Relaxed structures: CuInAl3GaO8

Biaxial strain was applied to CuInAl3GaO8 in the (0001) plane. Positive strain is tensile. Indices refer to the conventional cell of the ordered crystal (R3m). On the cubic axes of the simpler crystal in which Ga and Al aren't told apart, (0001) is of the type {111}. The atoms and the rest of the lattice relaxed, so that the only stress is the imposed one.

CuInAl3GaO8 (R3m), relaxed in HSE06:
{"group": "R3m", "cell": {"a": 5.811, "c": 14.537}, "sites": [["Al", "9b", 0.0094, 0.5047, 0.3759], ["Cu", "3a", 0, 0, 0.5058], ["Ga", "3a", 0, 0, 0.8708], ["In", "3a", 0, 0, 0.2477], ["O", "3a", 0, 0, 0.1072], ["O", "3a", 0, 0, 0.6427], ["O", "9b", 0.042, 0.521, 0.6335], ["O", "9b", 0.1858, 0.3716, 0.4492]]}

CuInAl3GaO8 (R3m), -0.5% biaxial strain in the (0001) plane, relaxed in HSE06:
{"group": "R3m", "cell": {"a": 5.782, "c": 14.589}, "sites": [["Al", "9b", 0.0091, 0.5046, 0.3759], ["Cu", "3a", 0, 0, 0.5072], ["Ga", "3a", 0, 0, 0.8707], ["In", "3a", 0, 0, 0.2466], ["O", "3a", 0, 0, 0.1067], ["O", "3a", 0, 0, 0.643], ["O", "9b", 0.0416, 0.5208, 0.6334], ["O", "9b", 0.1854, 0.3708, 0.4493]]}

CuInAl3GaO8 (R3m), -0.5% biaxial strain in the (0001) plane, relaxed in PBEsol:
{"group": "R3m", "cell": {"a": 5.781, "c": 14.651}, "sites": [["Al", "9b", 0.0081, 0.5041, 0.3758], ["Cu", "3a", 0, 0, 0.5094], ["Ga", "3a", 0, 0, 0.8708], ["In", "3a", 0, 0, 0.2452], ["O", "3a", 0, 0, 0.1057], ["O", "3a", 0, 0, 0.6426], ["O", "9b", 0.0416, 0.5208, 0.6336], ["O", "9b", 0.1837, 0.3674, 0.4494]]}

CuInAl3GaO8 (R3m), -0.5% biaxial strain in the (0001) plane, relaxed in r2SCAN:
{"group": "R3m", "cell": {"a": 5.773, "c": 14.643}, "sites": [["Al", "9b", 0.1707, 0.3414, 0.9576], ["Cu", "3a", 0, 0, 0.4904], ["Ga", "3a", 0, 0, 0.1292], ["In", "3a", 0, 0, 0.7548], ["O", "3a", 0, 0, 0.3568], ["O", "3a", 0, 0, 0.8943], ["O", "9b", 0.0357, 0.5178, 0.8841], ["O", "9b", 0.1875, 0.375, 0.6999]]}

CuInAl3GaO8 (R3m), -1% biaxial strain in the (0001) plane, relaxed in HSE06:
{"group": "R3m", "cell": {"a": 5.753, "c": 14.64}, "sites": [["Al", "9b", 0.0089, 0.5044, 0.3759], ["Cu", "3a", 0, 0, 0.5084], ["Ga", "3a", 0, 0, 0.8707], ["In", "3a", 0, 0, 0.2455], ["O", "3a", 0, 0, 0.1063], ["O", "3a", 0, 0, 0.6432], ["O", "9b", 0.0412, 0.5206, 0.6333], ["O", "9b", 0.185, 0.37, 0.4493]]}

CuInAl3GaO8 (R3m), -1% biaxial strain in the (0001) plane, relaxed in PBEsol:
{"group": "R3m", "cell": {"a": 5.752, "c": 14.704}, "sites": [["Al", "9b", 0.1706, 0.3412, 0.9576], ["Cu", "3a", 0, 0, 0.4894], ["Ga", "3a", 0, 0, 0.1292], ["In", "3a", 0, 0, 0.7558], ["O", "3a", 0, 0, 0.3571], ["O", "3a", 0, 0, 0.8947], ["O", "9b", 0.0333, 0.5167, 0.8839], ["O", "9b", 0.1872, 0.3745, 0.6998]]}

CuInAl3GaO8 (R3m), -1% biaxial strain in the (0001) plane, relaxed in r2SCAN:
{"group": "R3m", "cell": {"a": 5.744, "c": 14.695}, "sites": [["Al", "9b", 0.1706, 0.3412, 0.9576], ["Cu", "3a", 0, 0, 0.4893], ["Ga", "3a", 0, 0, 0.1292], ["In", "3a", 0, 0, 0.7558], ["O", "3a", 0, 0, 0.3565], ["O", "3a", 0, 0, 0.8947], ["O", "9b", 0.0348, 0.5174, 0.884], ["O", "9b", 0.1873, 0.3746, 0.6999]]}

CuInAl3GaO8 (R3m), -1.5% biaxial strain in the (0001) plane, relaxed in HSE06:
{"group": "R3m", "cell": {"a": 5.724, "c": 14.691}, "sites": [["Al", "9b", 0.171, 0.342, 0.9574], ["Cu", "3a", 0, 0, 0.4904], ["Ga", "3a", 0, 0, 0.1293], ["In", "3a", 0, 0, 0.7555], ["O", "3a", 0, 0, 0.3565], ["O", "3a", 0, 0, 0.894], ["O", "9b", 0.0358, 0.5179, 0.884], ["O", "9b", 0.1871, 0.3741, 0.7]]}

CuInAl3GaO8 (R3m), -1.5% biaxial strain in the (0001) plane, relaxed in PBEsol:
{"group": "R3m", "cell": {"a": 5.723, "c": 14.755}, "sites": [["Al", "9b", 0.0077, 0.5039, 0.3758], ["Cu", "3a", 0, 0, 0.5116], ["Ga", "3a", 0, 0, 0.8708], ["In", "3a", 0, 0, 0.2432], ["O", "3a", 0, 0, 0.105], ["O", "3a", 0, 0, 0.6431], ["O", "9b", 0.0407, 0.5203, 0.6335], ["O", "9b", 0.1829, 0.3659, 0.4495]]}

CuInAl3GaO8 (R3m), -1.5% biaxial strain in the (0001) plane, relaxed in r2SCAN:
{"group": "R3m", "cell": {"a": 5.715, "c": 14.746}, "sites": [["Al", "9b", 0.1705, 0.341, 0.9576], ["Cu", "3a", 0, 0, 0.4883], ["Ga", "3a", 0, 0, 0.1292], ["In", "3a", 0, 0, 0.7568], ["O", "3a", 0, 0, 0.3563], ["O", "3a", 0, 0, 0.8951], ["O", "9b", 0.034, 0.517, 0.884], ["O", "9b", 0.187, 0.3741, 0.6999]]}

CuInAl3GaO8 (R3m), -1.5% biaxial strain in the (0001) plane, other dimensions held, relaxed in HSE06:
{"group": "R3m", "cell": {"a": 5.724, "c": 14.537}, "sites": [["Al", "9b", 0.171, 0.342, 0.9575], ["Cu", "3a", 0, 0, 0.4917], ["Ga", "3a", 0, 0, 0.1292], ["In", "3a", 0, 0, 0.7544], ["O", "3a", 0, 0, 0.357], ["O", "3a", 0, 0, 0.8936], ["O", "9b", 0.0358, 0.5179, 0.884], ["O", "9b", 0.1872, 0.3745, 0.6999]]}

CuInAl3GaO8 (R3m), -1.5% biaxial strain in the (0001) plane, other dimensions held, relaxed in PBEsol:
{"group": "R3m", "cell": {"a": 5.723, "c": 14.596}, "sites": [["Al", "9b", 0.0078, 0.5039, 0.3757], ["Cu", "3a", 0, 0, 0.5103], ["Ga", "3a", 0, 0, 0.8709], ["In", "3a", 0, 0, 0.2442], ["O", "3a", 0, 0, 0.1053], ["O", "3a", 0, 0, 0.6427], ["O", "9b", 0.041, 0.5205, 0.6336], ["O", "9b", 0.1829, 0.3659, 0.4495]]}

CuInAl3GaO8 (R3m), -1.5% biaxial strain in the (0001) plane, other dimensions held, relaxed in r2SCAN:
{"group": "R3m", "cell": {"a": 5.715, "c": 14.59}, "sites": [["Al", "9b", 0.1705, 0.3411, 0.9576], ["Cu", "3a", 0, 0, 0.4895], ["Ga", "3a", 0, 0, 0.1291], ["In", "3a", 0, 0, 0.7558], ["O", "3a", 0, 0, 0.3568], ["O", "3a", 0, 0, 0.8947], ["O", "9b", 0.0341, 0.517, 0.884], ["O", "9b", 0.1872, 0.3745, 0.6998]]}
